Relaxed structures: Al2Cu

In Al2Cu, one Cu atom in 8 was replaced by Mn or Au. All runs used one cell of 24 atoms, in which the atoms and the lattice relaxed.

Al2Cu (Fm-3m), relaxed in PBEsol (VASP):
{"group": "Fm-3m", "cell": {"a": 5.731}, "sites": [["Al", "8c", 0.25, 0.25, 0.25], ["Cu", "4b", 0, 0, 0.5]]}

Mn substituting for Cu in Al2Cu (Fm-3m), 1 in 8, spin-polarized, relaxed in PBEsol (VASP):
{"group": "Fm-3m", "cell": {"a": 11.485}, "sites": [["Al", "32f", 0.1234, 0.1234, 0.3766], ["Al", "32f", 0.1253, 0.1253, 0.1253], ["Cu", "4a", 0, 0, 0], ["Cu", "24d", 0, 0.25, 0.25], ["Mn", "4b", 0, 0, 0.5]]}

Au substituting for Cu in Al2Cu (Fm-3m), 1 in 8, relaxed in PBEsol (VASP):
{"group": "Fm-3m", "cell": {"a": 11.537}, "sites": [["Al", "32f", 0.1245, 0.1245, 0.1245], ["Al", "32f", 0.1289, 0.1289, 0.3711], ["Au", "4b", 0, 0, 0.5], ["Cu", "4a", 0, 0, 0], ["Cu", "24d", 0, 0.25, 0.25]]}
